Relaxed structures: GaAl3As4

In GaAl3As4, one Al atom in 12 (site 1 of 2) was replaced by Cd or Hg. All runs used one cell of 32 atoms, in which the atoms and the lattice relaxed.

GaAl3As4 (I-42m), relaxed in PBEsol (GPAW):
{"group": "I-42m", "cell": {"a": 5.692, "c": 11.352}, "sites": [["Al", "2a", 0, 0, 0], ["Al", "4d", 0, 0.5, 0.25], ["As", "8i", 0.2495, 0.2495, 0.1254], ["Ga", "2b", 0, 0, 0.5]]}

GaAl3As4 (I-42m), relaxed in BEEF-vdW (VASP):
{"group": "I-42m", "cell": {"a": 5.757, "c": 11.489}, "sites": [["Al", "2a", 0, 0, 0], ["Al", "4d", 0, 0.5, 0.25], ["As", "8i", 0.2487, 0.2487, 0.1257], ["Ga", "2b", 0, 0, 0.5]]}

Cd substituting for Al (site 1 of 2) in GaAl3As4 (I-42m), 1 in 12, spin-polarized, relaxed in r2SCAN (VASP):
{"group": "I-4", "cell": {"a": 8.021, "c": 22.992}, "sites": [["Al", "2b", 0, 0, 0.5], ["Al", "2c", 0, 0.5, 0.25], ["Al", "2d", 0, 0.5, 0.75], ["Al", "4e", 0, 0, 0.2468], ["Al", "4f", 0, 0.5, 0.5004], ["Al", "8g", 0.2466, 0.2474, 0.374], ["As", "8g", 0.0001, 0.7369, 0.0671], ["As", "8g", 0.0001, 0.7509, 0.5623], ["As", "8g", 0.0001, 0.7475, 0.8134], ["As", "8g", 0.0007, 0.2457, 0.3099], ["Cd", "2a", 0, 0, 0], ["Ga", "8g", 0.2457, 0.7523, 0.3739]]}

Cd substituting for Al (site 1 of 2) in GaAl3As4 (I-42m), 1 in 12, spin-polarized, relaxed in PBEsol (GPAW):
{"group": "I-4", "cell": {"a": 8.033, "c": 23.023}, "sites": [["Al", "2b", 0, 0, 0.5], ["Al", "2c", 0, 0.5, 0.25], ["Al", "2d", 0, 0.5, 0.75], ["Al", "4e", 0, 0, 0.2467], ["Al", "4f", 0, 0.5, 0.5003], ["Al", "8g", 0.2465, 0.2477, 0.3741], ["As", "8g", 0.0001, 0.2526, 0.8135], ["As", "8g", 0.0003, 0.7393, 0.0664], ["As", "8g", 0.0004, 0.7508, 0.5622], ["As", "8g", 0.001, 0.2457, 0.3099], ["Cd", "2a", 0, 0, 0], ["Ga", "8g", 0.2457, 0.7521, 0.374]]}

Cd substituting for Al (site 1 of 2) in GaAl3As4 (I-42m), 1 in 12, spin-polarized, relaxed in BEEF-vdW (VASP):
{"group": "I-4", "cell": {"a": 8.138, "c": 23.313}, "sites": [["Al", "2b", 0, 0, 0.5], ["Al", "2c", 0, 0.5, 0.25], ["Al", "2d", 0, 0.5, 0.75], ["Al", "4e", 0, 0, 0.2467], ["Al", "4f", 0, 0.5, 0.5004], ["Al", "8g", 0.2463, 0.2471, 0.3739], ["As", "8g", 0.001, 0.7509, 0.5621], ["As", "8g", 0.001, 0.2526, 0.8133], ["As", "8g", 0.0011, 0.7362, 0.0672], ["As", "8g", 0.0017, 0.2454, 0.3096], ["Cd", "2a", 0, 0, 0], ["Ga", "8g", 0.2456, 0.7522, 0.3738]]}

Hg substituting for Al (site 1 of 2) in GaAl3As4 (I-42m), 1 in 12, relaxed in r2SCAN (VASP):
{"group": "I-4", "cell": {"a": 8.021, "c": 23.0}, "sites": [["Al", "2b", 0, 0, 0.5], ["Al", "2c", 0, 0.5, 0.25], ["Al", "2d", 0, 0.5, 0.75], ["Al", "4e", 0, 0, 0.2468], ["Al", "4f", 0, 0.5, 0.5009], ["Al", "8g", 0.2468, 0.2471, 0.3739], ["As", "8g", 0, 0.264, 0.0672], ["As", "8g", 0.0001, 0.7512, 0.5624], ["As", "8g", 0.0002, 0.7476, 0.8134], ["As", "8g", 0.0009, 0.2457, 0.3099], ["Ga", "8g", 0.2457, 0.7526, 0.3737], ["Hg", "2a", 0, 0, 0]]}

Hg substituting for Al (site 1 of 2) in GaAl3As4 (I-42m), 1 in 12, relaxed in PBEsol (GPAW):
{"group": "I-4", "cell": {"a": 8.033, "c": 23.043}, "sites": [["Al", "2b", 0, 0, 0.5], ["Al", "2c", 0, 0.5, 0.25], ["Al", "2d", 0, 0.5, 0.75], ["Al", "4e", 0, 0, 0.2466], ["Al", "4f", 0, 0.5, 0.5008], ["Al", "8g", 0.2466, 0.2472, 0.3739], ["As", "8g", 0.0001, 0.2526, 0.8135], ["As", "8g", 0.0002, 0.7376, 0.0668], ["As", "8g", 0.0003, 0.7512, 0.5623], ["As", "8g", 0.0011, 0.2456, 0.3098], ["Ga", "8g", 0.2455, 0.7527, 0.3738], ["Hg", "2a", 0, 0, 0]]}

Hg substituting for Al (site 1 of 2) in GaAl3As4 (I-42m), 1 in 12, relaxed in BEEF-vdW (VASP):
{"group": "I-4", "cell": {"a": 8.14, "c": 23.325}, "sites": [["Al", "2b", 0, 0, 0.5], ["Al", "2c", 0, 0.5, 0.25], ["Al", "2d", 0, 0.5, 0.75], ["Al", "4e", 0, 0, 0.2465], ["Al", "4f", 0, 0.5, 0.5008], ["Al", "8g", 0.2464, 0.2466, 0.3737], ["As", "8g", 0.0009, 0.7512, 0.5622], ["As", "8g", 0.0009, 0.2526, 0.8133], ["As", "8g", 0.001, 0.7344, 0.0675], ["As", "8g", 0.0019, 0.2453, 0.3094], ["Ga", "8g", 0.2454, 0.7527, 0.3736], ["Hg", "2a", 0, 0, 0]]}
